Relaxed structures: Y2Sc4InN7

Shear strain was applied to Y2Sc4InN7 between [100] and [001]. The strain is the decrease of the right angle between them, in hundredths of a radian. Only the atoms relaxed in the strained cells.

Y2Sc4InN7 (I4mm), +0.75% shear strain between [100] and [001], relaxed in PBEsol (VASP):
{"group": "Cm", "cell": {"a": 32.525, "b": 3.271, "c": 3.271, "beta": 95.34}, "sites": [["In", "2a", 0.4964, 0.5, 0.9961], ["N", "2a", 0.0762, 0, 0.0773], ["N", "2a", 0.1461, 0.5, 0.6473], ["N", "2a", 0.2128, 0, 0.2117], ["N", "2a", 0.2877, 0.5, 0.7878], ["N", "2a", 0.3596, 0, 0.3597], ["N", "2a", 0.4258, 0.5, 0.925], ["N", "2a", 0.4972, 0, 0.4964], ["Sc", "2a", 0.1449, 0, 0.1459], ["Sc", "2a", 0.2122, 0.5, 0.7128], ["Sc", "2a", 0.3581, 0.5, 0.8571], ["Sc", "2a", 0.426, 0, 0.4235], ["Y", "2a", 0.0715, 0.5, 0.5737], ["Y", "2a", 0.2856, 0, 0.2857]]}

Y2Sc4InN7 (I4mm), +1.5% shear strain between [100] and [001], relaxed in PBEsol (VASP):
{"group": "Cm", "cell": {"a": 32.501, "b": 3.271, "c": 3.271, "beta": 94.92}, "sites": [["In", "2a", 0.4964, 0.5, 0.9957], ["N", "2a", 0.0762, 0, 0.0785], ["N", "2a", 0.1461, 0.5, 0.6486], ["N", "2a", 0.2128, 0, 0.2104], ["N", "2a", 0.2877, 0.5, 0.7879], ["N", "2a", 0.3596, 0, 0.3597], ["N", "2a", 0.4258, 0.5, 0.924], ["N", "2a", 0.4972, 0, 0.4954], ["Sc", "2a", 0.1449, 0, 0.1469], ["Sc", "2a", 0.2122, 0.5, 0.7136], ["Sc", "2a", 0.3581, 0.5, 0.8562], ["Sc", "2a", 0.426, 0, 0.4211], ["Y", "2a", 0.0715, 0.5, 0.576], ["Y", "2a", 0.2856, 0, 0.2858]]}

Y2Sc4InN7 (I4mm), +2.25% shear strain between [100] and [001], relaxed in PBEsol (VASP):
{"group": "Cm", "cell": {"a": 32.478, "b": 3.271, "c": 3.271, "beta": 94.49}, "sites": [["In", "2a", 0.4964, 0.5, 0.9951], ["N", "2a", 0.0762, 0, 0.0799], ["N", "2a", 0.1462, 0.5, 0.6502], ["N", "2a", 0.2128, 0, 0.2091], ["N", "2a", 0.2877, 0.5, 0.7881], ["N", "2a", 0.3596, 0, 0.3597], ["N", "2a", 0.4258, 0.5, 0.9228], ["N", "2a", 0.4972, 0, 0.4943], ["Sc", "2a", 0.1449, 0, 0.148], ["Sc", "2a", 0.2122, 0.5, 0.7146], ["Sc", "2a", 0.3581, 0.5, 0.8553], ["Sc", "2a", 0.426, 0, 0.4184], ["Y", "2a", 0.0715, 0.5, 0.5785], ["Y", "2a", 0.2856, 0, 0.286]]}
